Relaxed structures: TaSe2

In TaSe2, one Ta atom in 8 (site 2 of 2) was replaced by Mn, Sn or Pb. All runs used one cell of 24 atoms, in which the atoms and the lattice relaxed.

Mn substituting for Ta (site 2 of 2) in TaSe2 (R3m), 1 in 8, spin-polarized, relaxed in r2SCAN+rVV10:
{"group": "R3m", "cell": {"a": 6.932, "c": 38.196}, "sites": [["Mn", "3a", 0, 0, 0.8334], ["Se", "3a", 0, 0, 0.2902], ["Se", "3a", 0, 0, 0.4584], ["Se", "3a", 0, 0, 0.5422], ["Se", "3a", 0, 0, 0.7095], ["Se", "9b", 0.0001, 0.5001, 0.7097], ["Se", "9b", 0.0003, 0.5002, 0.2904], ["Se", "9b", 0.0015, 0.5008, 0.4567], ["Se", "9b", 0.0026, 0.5013, 0.5435], ["Ta", "3a", 0, 0, 0], ["Ta", "9b", 0.0006, 0.5003, 0], ["Ta", "9b", 0.016, 0.508, 0.8336]]}

Mn substituting for Ta (site 2 of 2) in TaSe2 (R3m), 1 in 8, spin-polarized, relaxed in rVV10:
{"group": "R3m", "cell": {"a": 6.984, "c": 38.114}, "sites": [["Mn", "3a", 0, 0, 0.8335], ["Se", "3a", 0, 0, 0.2889], ["Se", "3a", 0, 0, 0.4568], ["Se", "3a", 0, 0, 0.5437], ["Se", "3a", 0, 0, 0.7107], ["Se", "9b", 0.0123, 0.5061, 0.4572], ["Se", "9b", 0.0126, 0.5063, 0.5432], ["Se", "9b", 0.1667, 0.3333, 0.0442], ["Se", "9b", 0.1667, 0.3335, 0.6225], ["Ta", "3a", 0, 0, 0], ["Ta", "9b", 0.0066, 0.5033, 0.8336], ["Ta", "9b", 0.1667, 0.3335, 0.3332]]}

Sn substituting for Ta (site 2 of 2) in TaSe2 (R3m), 1 in 8, relaxed in r2SCAN+rVV10:
{"group": "R3m", "cell": {"a": 7.045, "c": 38.15}, "sites": [["Se", "3a", 0, 0, 0.2905], ["Se", "3a", 0, 0, 0.4606], ["Se", "3a", 0, 0, 0.5432], ["Se", "3a", 0, 0, 0.7089], ["Se", "9b", 0.0002, 0.5001, 0.2907], ["Se", "9b", 0.1669, 0.3339, 0.0422], ["Se", "9b", 0.1704, 0.3408, 0.8783], ["Se", "9b", 0.1794, 0.3588, 0.7883], ["Sn", "3a", 0, 0, 0.8287], ["Ta", "3a", 0, 0, 0.9999], ["Ta", "9b", 0.0004, 0.5002, 0.9997], ["Ta", "9b", 0.0213, 0.5106, 0.8353]]}

Sn substituting for Ta (site 2 of 2) in TaSe2 (R3m), 1 in 8, relaxed in rVV10:
{"group": "R3m", "cell": {"a": 7.165, "c": 38.146}, "sites": [["Se", "3a", 0, 0, 0.2906], ["Se", "3a", 0, 0, 0.4551], ["Se", "3a", 0, 0, 0.5389], ["Se", "3a", 0, 0, 0.7106], ["Se", "9b", 0.0009, 0.5004, 0.2906], ["Se", "9b", 0.0056, 0.5028, 0.4542], ["Se", "9b", 0.035, 0.5175, 0.546], ["Se", "9b", 0.1668, 0.3335, 0.0434], ["Sn", "3a", 0, 0, 0.1749], ["Ta", "3a", 0, 0, 0.0002], ["Ta", "9b", 0.1672, 0.3343, 0.3338], ["Ta", "9b", 0.1776, 0.3553, 0.4969]]}

Pb substituting for Ta (site 2 of 2) in TaSe2 (R3m), 1 in 8, relaxed in r2SCAN+rVV10:
{"group": "R3m", "cell": {"a": 7.104, "c": 37.977}, "sites": [["Pb", "3a", 0, 0, 0.1748], ["Se", "3a", 0, 0, 0.2914], ["Se", "3a", 0, 0, 0.4559], ["Se", "3a", 0, 0, 0.538], ["Se", "3a", 0, 0, 0.7097], ["Se", "9b", 0.0007, 0.5003, 0.2915], ["Se", "9b", 0.0107, 0.5053, 0.4543], ["Se", "9b", 0.0439, 0.522, 0.5458], ["Se", "9b", 0.1668, 0.3337, 0.0427], ["Ta", "3a", 0, 0, 0.0003], ["Ta", "9b", 0.167, 0.3341, 0.3338], ["Ta", "9b", 0.1791, 0.3581, 0.4968]]}

Pb substituting for Ta (site 2 of 2) in TaSe2 (R3m), 1 in 8, relaxed in rVV10:
{"group": "R3m", "cell": {"a": 7.221, "c": 37.977}, "sites": [["Pb", "3a", 0, 0, 0.828], ["Se", "3a", 0, 0, 0.2898], ["Se", "3a", 0, 0, 0.4603], ["Se", "3a", 0, 0, 0.5439], ["Se", "3a", 0, 0, 0.7094], ["Se", "9b", 0.0007, 0.5003, 0.29], ["Se", "9b", 0.1668, 0.3336, 0.0426], ["Se", "9b", 0.1761, 0.3522, 0.88], ["Se", "9b", 0.187, 0.374, 0.7869], ["Ta", "3a", 0, 0, 0.9996], ["Ta", "9b", 0.0013, 0.5007, 0.9996], ["Ta", "9b", 0.0229, 0.5114, 0.8356]]}
